Relaxed structures from a DFT study of Sb on Ce's site in CeO2 (Fm-3m)

They can include metastable forms and reference structures, such as a clean host or a free molecule. Learned potentials proposed many of the starting structures, and made any amorphous part.

A periodic cell (Ce38O78Sb, charge -1), relaxed in r2SCAN:
117
Lattice="-8.1565 5.4377 8.1565 -8.1565 -8.1565 5.4377 8.1565 5.4377 8.1565" pbc="T T T"
O -1.367 -1.368 1.369
Ce -2.708 -0.003 2.708
O -4.076 -4.078 4.075
O -4.08 -1.365 4.081
O -1.358 -1.361 4.087
O -4.08 1.361 4.079
O -1.359 1.357 4.087
O 1.359 1.357 4.083
Ce -5.445 -5.446 5.437
Ce -2.72 -2.72 5.436
Ce -5.436 0 5.436
Ce 0 -0.001 5.439
Ce -2.72 2.716 5.438
Ce 2.72 2.717 5.438
Sb -8.139 -8.138 5.451
O -6.8 -6.801 6.794
O -6.797 -4.076 6.799
O -4.076 -4.076 6.802
O -6.795 -1.362 6.798
O -4.078 -1.36 6.797
O -1.362 -1.359 6.798
O -6.797 1.351 6.797
O -4.077 1.357 6.792
O -1.358 1.36 6.802
O 1.359 1.36 6.801
O -6.789 4.072 6.791
O -4.069 4.079 6.798
O -1.358 4.077 6.799
O 1.355 4.076 6.798
O 4.066 4.08 6.799
Ce -8.158 -5.448 8.15
Ce -5.436 -2.721 8.159
Ce -8.156 -0.003 8.156
Ce -2.721 0.001 8.158
Ce -5.448 2.728 8.155
Ce 0 2.717 8.161
Ce -2.718 5.438 8.158
Ce 2.717 5.437 8.156
O -9.52 -4.078 9.52
O -6.794 -4.077 9.521
O -4.08 -4.083 9.514
O -9.516 -1.365 9.517
O -6.797 -1.365 9.517
O -4.08 -1.355 9.514
O -1.357 -1.358 9.509
O -9.514 1.349 9.513
O -6.798 1.352 9.514
O -4.076 1.358 9.519
O -1.364 1.363 9.516
O 1.363 1.363 9.514
O -6.793 4.076 9.519
O -4.072 4.08 9.516
O -1.356 4.079 9.517
O 1.356 4.079 9.518
O 4.069 4.079 9.514
Ce -8.157 -2.723 10.874
Ce -2.707 -2.72 10.888
Ce -10.876 -0.001 10.874
Ce -5.437 -0.001 10.874
Ce -0.001 -0.009 10.887
Ce -8.158 2.727 10.863
Ce -2.72 2.719 10.876
Ce 2.719 2.719 10.876
Ce -5.446 5.435 10.867
Ce 0 5.441 10.877
O -12.229 -1.36 12.237
O -9.514 -1.361 12.233
O -6.801 -1.36 12.233
O -4.086 -1.361 12.236
O -1.365 -1.351 12.231
O -9.521 1.355 12.236
O -6.793 1.355 12.236
O -4.08 1.36 12.232
O -1.358 1.368 12.237
O 1.36 1.366 12.238
O -6.797 4.077 12.242
O -4.077 4.073 12.237
O -1.359 4.083 12.235
O 1.359 4.082 12.234
O -4.077 6.799 12.236
O -1.364 6.795 12.231
O 1.363 6.795 12.231
Ce -8.157 0.001 13.59
Ce -2.709 -0.011 13.594
Ce -5.436 2.716 13.593
Ce 0.001 2.719 13.595
Ce -2.72 5.438 13.593
Ce -0.001 8.17 13.605
O -9.515 1.358 14.947
O -6.798 1.358 14.949
O -4.08 6.794 14.948
O -1.373 9.501 14.938
O -12.231 -1.361 14.953
O -9.514 -1.358 14.953
O -6.8 -1.358 14.952
O -4.084 -1.361 14.953
O -1.359 -1.356 14.958
O -4.08 1.361 14.958
O -1.358 1.365 14.956
O -6.794 4.078 14.953
O -4.078 4.078 14.954
O -1.361 4.076 14.953
O -1.358 6.785 14.954
Ce -10.876 0 16.312
Ce -5.437 0 16.313
Ce -8.155 2.72 16.311
Ce -2.721 2.717 16.314
Ce -5.436 5.439 16.315
Ce -2.706 8.168 16.311
O -9.515 1.362 17.66
O -6.797 1.362 17.663
O -4.077 1.355 17.672
O -6.798 4.08 17.668
O -4.076 4.082 17.669
O -4.08 6.795 17.676
Ce -5.448 2.718 19.041
O -6.795 4.081 20.392

A periodic cell (Ce19O40Sb, charge +1), relaxed in HSE06:
60
Lattice="-2.7188 5.4377 8.1565 8.1565 5.4377 2.7188 -8.1565 5.4377 -2.7188" pbc="T T T"
O -6.818 6.904 -1.4
O -4.216 4.027 -1.313
O -4.093 6.747 -1.338
Ce -2.756 2.725 -0.031
Ce -5.448 5.453 -0.002
Ce -2.698 8.126 0.067
O 1.069 9.757 1.06
O -1.327 3.857 1.31
O -6.781 6.735 1.344
O -4.175 9.558 1.335
O -4.069 4.112 1.426
O 1.434 4.178 1.387
O -1.335 6.579 1.377
O -4.066 6.82 1.37
O 1.38 6.93 1.357
O -1.601 9.188 1.624
Ce 0.035 2.704 2.723
Ce -2.72 5.386 2.745
Ce 2.744 5.467 2.724
Ce -5.428 8.14 2.72
Ce -0.042 8.107 2.732
Ce -2.733 10.787 2.738
O -9.254 9.188 3.816
O 1.39 9.447 3.94
O -1.37 4.116 3.975
O 6.925 6.453 3.965
O -1.365 12.271 4.019
O 1.321 4.002 4.098
O -4.074 6.734 4.096
O 1.415 6.719 4.09
O -1.333 6.834 4.14
O 4.156 6.844 4.078
O -4.02 9.439 4.062
O -6.682 9.558 4.105
O -4.115 12.156 4.068
O -1.33 9.554 4.185
Ce 0.033 5.35 5.419
Ce -2.733 8.142 5.437
Ce 2.728 8.129 5.439
Ce 0.022 10.825 5.414
Ce -5.445 10.905 5.436
Ce -2.658 13.543 5.427
O 1.37 9.55 6.732
O 1.301 6.843 6.8
O -4.039 6.905 6.839
O -1.371 9.294 6.85
O -4.134 9.616 6.772
O -1.365 12.015 6.782
O 1.366 12.258 6.79
O -4.08 12.369 6.802
O -1.467 6.453 6.911
O 4.066 9.447 6.939
Ce -0.001 13.562 8.091
Sb -2.709 5.61 8.157
Ce 0.059 8.163 8.192
Ce -2.71 10.829 8.158
Ce 2.747 10.891 8.163
O 1.517 9.466 9.473
O 1.393 12.187 9.498
O 4.387 9.757 9.818

A periodic cell (Ce19O40Sb, charge -1), relaxed in HSE06:
60
Lattice="-2.7188 5.4377 8.1565 8.1565 5.4377 2.7188 -8.1565 5.4377 -2.7188" pbc="T T T"
O -6.658 6.933 -1.217
Ce -2.701 2.726 0.027
Ce -5.452 5.451 -0.002
Ce -2.734 8.133 0.019
O -1.369 6.812 1.348
O -1.362 9.52 1.335
O -4.066 4.076 1.379
O -1.349 4.117 1.358
O 1.36 4.123 1.353
O 4.093 4.074 1.371
O -6.8 6.798 1.424
O -4.08 6.804 1.362
O 1.354 6.789 1.37
O 4.076 6.8 1.374
O 1.445 9.442 1.447
O -4.077 9.513 1.367
Ce 0.025 2.717 2.707
Ce -2.707 5.44 2.725
Ce 2.718 5.44 2.721
Ce -5.439 8.167 2.733
Ce 0.023 8.172 2.713
Ce -2.706 10.896 2.707
O -1.366 6.791 4.049
O -1.356 4.078 4.081
O 1.373 4.087 4.082
O -4.077 6.801 4.076
O 1.346 6.809 4.09
O 4.041 6.794 4.077
O -9.538 9.522 4.075
O -6.802 9.524 4.087
O -4.076 9.522 4.083
O -1.351 9.516 4.069
O 1.362 9.525 4.117
O -4.044 12.239 4.068
O -1.34 12.228 4.109
O 6.708 6.888 4.163
Ce -2.688 8.162 5.447
Ce 2.722 8.163 5.449
Ce -5.42 10.874 5.449
Ce -2.683 13.576 5.42
Ce 0 5.466 5.454
Ce 0.005 10.88 5.453
O -1.267 6.887 6.707
O -4.082 6.778 6.791
O 1.406 6.8 6.812
O -6.762 9.524 6.802
O -4.057 9.512 6.8
O 1.366 9.529 6.812
O 4.079 9.516 6.816
O -1.355 9.551 6.802
O -6.746 12.221 6.799
O -4.055 12.249 6.784
O 1.372 12.243 6.831
O -1.342 12.254 6.811
Ce 2.703 10.9 8.142
Ce -0.008 8.15 8.178
Ce -2.711 10.888 8.158
Ce -0.003 13.617 8.194
O 4.097 9.535 9.535
Sb 5.291 10.737 10.728

A periodic cell (Ce19O40Sb, net moment 1 μB), relaxed in HSE06:
60
Lattice="-2.7188 5.4377 8.1565 8.1565 5.4377 2.7188 -8.1565 5.4377 -2.7188" pbc="T T T"
O -4.111 6.728 -1.359
O -6.853 6.916 -1.44
O -4.211 4.032 -1.335
Sb 0.014 0.205 0.006
Ce -2.771 2.73 -0.015
Ce -5.455 5.441 -0.026
Ce -0.003 5.385 -0.001
Ce -2.718 8.12 0.071
O 1.075 9.771 1.062
O -1.35 3.852 1.322
O -6.784 6.724 1.309
O -4.081 6.822 1.342
O 1.352 6.927 1.345
O 4.136 3.964 1.386
O -4.08 4.125 1.383
O 1.395 4.184 1.384
O -1.345 6.572 1.369
O 4.065 6.797 1.406
O -4.166 9.57 1.368
O -1.614 9.168 1.638
Ce 0.021 2.714 2.729
Ce -2.717 5.391 2.737
Ce 2.742 5.452 2.72
Ce -5.419 8.137 2.726
Ce -0.039 8.11 2.722
Ce -2.738 10.788 2.754
O -9.24 9.174 3.808
O 1.391 9.444 3.923
O -1.34 4.137 3.979
O 6.92 6.425 4.018
O -4.004 6.783 4.049
O -1.366 12.283 4.04
O 1.339 3.991 4.089
O 1.431 6.716 4.078
O -1.296 6.841 4.14
O 4.16 6.847 4.108
O -4.02 9.446 4.085
O -6.677 9.562 4.096
O -4.108 12.141 4.086
O -1.319 9.566 4.185
Ce 0.053 5.348 5.415
Ce -2.71 8.148 5.425
Ce 2.739 8.129 5.436
Ce 0.032 10.836 5.425
Ce -5.445 10.896 5.435
Ce -2.654 13.545 5.425
O 1.337 9.504 6.693
O 1.325 12.297 6.744
O 1.327 6.833 6.794
O 4.138 9.388 6.841
O -4.146 9.627 6.781
O -1.388 12.008 6.786
O -4.098 12.384 6.799
O -1.423 6.424 6.896
O -3.941 6.948 6.936
O -1.383 9.294 6.854
Ce -0.002 13.558 8.089
Ce 0.054 8.159 8.172
Ce 2.777 10.868 8.193
O 4.418 9.749 9.852

A periodic cell (Ce19O40Sb, charge +1), relaxed in DD-RSH-CAM:
60
Lattice="-2.7188 5.4377 8.1565 8.1565 5.4377 2.7188 -8.1565 5.4377 -2.7188" pbc="T T T"
O -6.78 6.944 -1.357
O -4.221 3.96 -1.302
Ce -2.753 2.72 -0.037
Ce -5.445 5.454 0.002
Ce -2.702 8.117 0.061
O 1.078 9.784 1.068
O -1.325 3.814 1.305
O -4.095 6.867 1.333
O -4.172 9.61 1.342
O -4.078 4.162 1.434
O 1.427 4.23 1.386
O -1.348 6.543 1.38
O -6.797 6.681 1.375
O 1.361 6.983 1.35
O -1.607 9.168 1.624
Ce 0.029 2.71 2.725
Ce -2.722 5.39 2.736
Ce 2.744 5.468 2.728
Ce -5.427 8.144 2.72
Ce -0.046 8.111 2.734
Ce -2.738 10.783 2.74
O -9.25 9.169 3.818
O 6.947 6.428 3.941
O 1.391 9.398 3.934
O -1.369 4.173 3.983
O -1.392 12.319 3.997
O 1.311 3.952 4.107
O -4.057 6.68 4.063
O 1.441 6.675 4.089
O 4.182 6.89 4.094
O -4.011 9.391 4.053
O -6.684 9.609 4.098
O -4.14 12.112 4.07
O -1.306 6.882 4.164
O -1.33 9.61 4.177
Ce 0.039 5.346 5.419
Ce -2.73 8.149 5.433
Ce 2.728 8.128 5.438
Ce 0.023 10.827 5.423
Ce -5.444 10.905 5.432
Ce -2.652 13.547 5.425
O 1.379 9.598 6.725
O -4.078 6.945 6.796
O 1.275 6.89 6.785
O -4.126 9.669 6.774
O -1.351 11.98 6.779
O -6.79 12.12 6.798
O 1.395 12.305 6.826
O -4.061 12.423 6.809
O -1.492 6.427 6.936
O -1.374 9.25 6.855
O 4.066 9.396 6.945
Ce 0.003 13.554 8.098
Sb -2.709 5.576 8.159
Ce 0.055 8.158 8.197
Ce -2.709 10.826 8.158
Ce 2.746 10.892 8.157
O 1.521 9.399 9.461
O 1.372 12.12 9.518
O 4.376 9.786 9.81

A periodic cell (Ce19O40Sb, charge -1), relaxed in DD-RSH-CAM:
60
Lattice="-2.7188 5.4377 8.1565 8.1565 5.4377 2.7188 -8.1565 5.4377 -2.7188" pbc="T T T"
O -6.648 6.943 -1.205
Ce -2.704 2.726 0.034
Ce -5.452 5.452 -0.007
Ce -2.743 8.127 0.021
O 1.358 4.122 1.349
O -1.369 6.815 1.346
O -1.361 9.52 1.329
O -4.061 4.073 1.376
O -1.343 4.12 1.357
O 4.087 4.077 1.371
O -6.799 6.796 1.429
O -4.079 6.805 1.359
O 1.351 6.786 1.371
O 4.072 6.805 1.373
O -4.074 9.513 1.369
O 1.459 9.427 1.463
Ce 0.028 2.713 2.708
Ce -2.703 5.439 2.727
Ce 2.717 5.44 2.722
Ce -5.439 8.171 2.732
Ce 0.025 8.173 2.716
Ce -2.708 10.899 2.709
O -1.371 6.791 4.041
O -1.355 4.082 4.081
O 1.373 4.085 4.077
O -4.079 6.8 4.074
O 1.338 6.809 4.09
O 4.032 6.791 4.076
O -9.548 9.523 4.077
O -6.811 9.525 4.082
O -4.079 9.52 4.085
O -1.352 9.519 4.07
O 1.364 9.526 4.12
O -4.037 12.237 4.063
O -1.338 12.231 4.12
O 6.689 6.902 4.179
Ce -2.684 8.161 5.444
Ce 2.723 8.164 5.448
Ce -5.419 10.871 5.447
Ce -2.678 13.571 5.413
Ce -0.003 5.472 5.451
Ce 0.01 10.881 5.456
O -1.25 6.901 6.692
O -4.081 6.769 6.791
O 1.415 6.799 6.812
O -6.756 9.53 6.799
O -4.054 9.504 6.803
O 1.365 9.529 6.814
O 4.077 9.515 6.816
O -1.356 9.553 6.803
O -6.739 12.221 6.797
O -4.054 12.247 6.781
O 1.377 12.242 6.834
O -1.338 12.258 6.814
Ce 2.692 10.903 8.135
Ce -0.006 8.145 8.178
Ce -2.708 10.888 8.158
Ce -0.001 13.621 8.201
O 4.092 9.532 9.533
Sb 5.272 10.72 10.711

A periodic cell (Ce19O40Sb, net moment 1 μB), relaxed in DD-RSH-CAM:
60
Lattice="-2.7188 5.4377 8.1565 8.1565 5.4377 2.7188 -8.1565 5.4377 -2.7188" pbc="T T T"
O -6.846 6.959 -1.432
O -4.214 3.974 -1.327
Sb 0.018 0.216 0.005
Ce -2.776 2.733 -0.019
Ce -5.459 5.437 -0.025
Ce 0 5.383 0.003
Ce -2.716 8.118 0.069
O 1.083 9.811 1.069
O -1.348 3.807 1.322
O -6.799 6.672 1.326
O -4.103 6.87 1.315
O 1.343 6.981 1.339
O 4.138 3.914 1.381
O -4.085 4.174 1.384
O 1.387 4.235 1.39
O -1.356 6.532 1.367
O 4.061 6.735 1.426
O -4.173 9.622 1.375
O -1.628 9.134 1.652
Ce 0.016 2.714 2.734
Ce -2.721 5.389 2.731
Ce 2.745 5.452 2.724
Ce -5.422 8.14 2.726
Ce -0.038 8.112 2.721
Ce -2.739 10.79 2.749
O -9.227 9.138 3.796
O 1.394 9.394 3.91
O -1.338 4.191 3.974
O 6.93 6.396 4.022
O -3.992 6.733 4.026
O -1.385 12.333 4.026
O 1.324 3.938 4.099
O 1.45 6.666 4.082
O 4.183 6.899 4.121
O -4.011 9.395 4.079
O -6.671 9.609 4.088
O -4.128 12.096 4.083
O -1.276 6.894 4.156
O -1.325 9.616 4.186
Ce 0.05 5.344 5.419
Ce -2.703 8.149 5.418
Ce 2.732 8.124 5.438
Ce 0.034 10.837 5.427
Ce -5.445 10.898 5.431
Ce -2.651 13.545 5.425
O 1.332 9.535 6.673
O 1.309 6.875 6.785
O 4.139 9.347 6.839
O -4.139 9.674 6.784
O -1.379 11.965 6.784
O -6.825 12.107 6.783
O 1.333 12.348 6.758
O -4.09 12.434 6.8
O -1.418 6.399 6.902
O -3.933 6.982 6.944
O -1.39 9.248 6.86
Ce 0 13.556 8.094
Ce 0.058 8.154 8.172
Ce 2.779 10.863 8.192
O 4.424 9.775 9.856

A periodic cell (Ce19O40Sb, net moment 1 μB), relaxed in HSE06:
60
Lattice="-2.7188 5.4377 8.1565 8.1565 5.4377 2.7188 -8.1565 5.4377 -2.7188" pbc="T T T"
O -6.996 6.44 -1.674
O -4.168 6.827 -1.319
Ce -2.697 2.739 0.019
Ce -5.416 5.358 0.013
Ce -2.721 8.109 -0.024
O -1.045 9.617 1.224
O -4.089 4.033 1.344
O 1.419 3.959 1.275
O -6.7 6.761 1.316
O -1.315 6.866 1.316
O -1.402 4.149 1.362
O 4.094 4.097 1.367
O 1.421 6.626 1.363
O -4.022 6.752 1.404
O -3.915 9.464 1.363
O 1.641 9.22 1.608
Ce 0.006 2.685 2.709
Ce 2.766 5.383 2.722
Sb 7.984 5.428 2.716
Ce -2.698 5.458 2.727
Ce -5.42 8.138 2.716
Ce 0.084 8.111 2.724
Ce -2.719 10.9 2.734
O -1.356 6.742 3.976
O 6.703 6.718 3.976
O -1.376 9.458 3.981
O 1.509 4.125 4.103
O -4.082 6.834 4.135
O 1.352 6.81 4.098
O 4.041 6.763 4.088
O -6.893 9.46 4.077
O -4.122 9.559 4.065
O -1.379 12.153 4.122
O -4.023 12.274 4.074
O 1.341 9.525 4.172
O -1.347 4.069 4.269
O -9.712 9.848 4.387
Ce 2.736 8.137 5.444
Ce -2.638 8.183 5.388
Ce -5.421 10.853 5.432
Ce 0.029 10.902 5.417
Ce 0.022 5.484 5.455
Ce -2.728 13.611 5.458
O -1.093 7.097 6.533
O -1.348 9.709 6.735
O 1.474 6.738 6.826
O -4.019 9.416 6.792
O 1.387 9.475 6.837
O 4.093 9.54 6.792
O -6.678 9.555 6.791
O -4.108 12.18 6.777
O 1.374 12.185 6.769
O -1.36 12.443 6.825
O -3.765 6.637 6.879
Ce 0.021 8.162 8.102
Ce 2.732 10.839 8.131
Ce -2.69 10.866 8.156
Ce 0.043 13.59 8.213
O 4.032 9.503 9.534
O 1.503 12.264 9.497

A periodic cell (Ce19O40Sb, net moment 1 μB), relaxed in DD-RSH-CAM:
60
Lattice="-2.7188 5.4377 8.1565 8.1565 5.4377 2.7188 -8.1565 5.4377 -2.7188" pbc="T T T"
O -6.914 6.477 -1.598
O -4.155 6.891 -1.31
Ce -2.699 2.738 0.01
Ce -5.398 5.363 0.04
Ce -2.708 8.106 -0.049
O -1.066 9.674 1.116
O 1.399 3.944 1.248
O -4.097 3.971 1.294
O -6.678 6.817 1.335
O -1.298 6.945 1.322
O -1.4 4.219 1.369
O 4.051 4.181 1.396
O 1.424 6.613 1.38
O -4.018 6.694 1.418
O -3.893 9.411 1.389
O 1.631 9.228 1.621
Ce 0.008 2.727 2.743
Ce 2.769 5.393 2.731
Ce -2.694 5.47 2.728
Ce -5.414 8.139 2.719
Ce 0.08 8.115 2.716
Ce -2.721 10.899 2.733
Sb 8.074 5.536 2.808
O -1.396 9.408 3.921
O -1.347 6.705 4.001
O 6.764 6.786 3.987
O 1.525 4.186 4.116
O 4.054 6.71 4.085
O 1.339 6.868 4.112
O -6.929 9.422 4.069
O -4.133 9.613 4.07
O -1.356 12.101 4.122
O -4.007 12.321 4.054
O -4.074 6.894 4.156
O 1.349 9.58 4.19
O -1.335 4.046 4.319
O -9.787 9.877 4.417
Ce 2.739 8.141 5.439
Ce -2.632 8.173 5.382
Ce -5.424 10.843 5.427
Ce 0.044 10.925 5.42
Ce -2.742 13.595 5.449
Ce 0.017 5.498 5.461
O -1.129 7.101 6.589
O 4.098 9.612 6.691
O -1.338 9.743 6.706
O 1.474 6.7 6.823
O -4.003 9.271 6.808
O -6.676 9.615 6.783
O -4.09 12.015 6.791
O 1.381 12.141 6.763
O -1.356 12.485 6.842
O -3.797 6.471 6.879
O 1.407 9.428 6.861
Ce 0.036 8.184 8.118
Ce 2.741 10.808 8.129
Ce -2.682 10.857 8.159
Ce 0.039 13.588 8.226
O 3.88 9.228 9.302
O 1.504 12.332 9.487
